Relaxed structures: Ag3Zn

In Ag3Zn, every Ag atom was replaced by Al, Cd or Pt. Each began in the structure of Ag3Zn, and the atoms and the lattice relaxed within its symmetry.

Ag3Zn (Pm-3m), relaxed in PBE (VASP):
{"group": "Pm-3m", "cell": {"a": 4.088}, "sites": [["Ag", "3c", 0, 0.5, 0.5], ["Zn", "1a", 0, 0, 0]]}

Al3Zn (Pm-3m), relaxed in PBE (VASP):
{"group": "Pm-3m", "cell": {"a": 4.021}, "sites": [["Al", "3c", 0, 0.5, 0.5], ["Zn", "1a", 0, 0, 0]]}

Cd3Zn (Pm-3m), relaxed in PBE (VASP):
{"group": "Pm-3m", "cell": {"a": 4.382}, "sites": [["Cd", "3c", 0, 0.5, 0.5], ["Zn", "1a", 0, 0, 0]]}

Pt3Zn (Pm-3m), held on the lattice of Ag3Zn, relaxed in PBE (VASP):
{"group": "Pm-3m", "cell": {"a": 4.088}, "sites": [["Pt", "3c", 0, 0.5, 0.5], ["Zn", "1a", 0, 0, 0]]}
